Relaxed structures: InGaAsSb

In InGaAsSb, every As atom was replaced by N or P. Each began in the structure of InGaAsSb, and the atoms and the lattice relaxed within its symmetry.

InGaAsSb (Pmm2), relaxed in MS2 (VASP):
{"group": "Pmm2", "cell": {"a": 4.27, "b": 4.314, "c": 6.143}, "sites": [["As", "1b", 0, 0.5, 0.2675], ["Ga", "1d", 0.5, 0.5, 0.4842], ["In", "1a", 0, 0, 0.0181], ["Sb", "1c", 0.5, 0, 0.7302]]}

InGaNSb (Pmm2), unstable to distortion according to a learned potential, relaxed in MS2 (VASP):
{"group": "Pmm2", "cell": {"a": 3.264, "b": 4.246, "c": 5.934}, "sites": [["Ga", "1d", 0.5, 0.5, 0.4302], ["In", "1a", 0, 0, 0.1152], ["N", "1b", 0, 0.5, 0.2546], ["Sb", "1c", 0.5, 0, 0.7]]}

InGaNSb (Pmm2), unstable to distortion according to a learned potential, relaxed in LDA (CP2K):
{"group": "Pmm2", "cell": {"a": 3.273, "b": 4.18, "c": 5.945}, "sites": [["Ga", "1d", 0.5, 0.5, 0.434], ["In", "1a", 0, 0, 0.1103], ["N", "1b", 0, 0.5, 0.255], ["Sb", "1c", 0.5, 0, 0.7008]]}
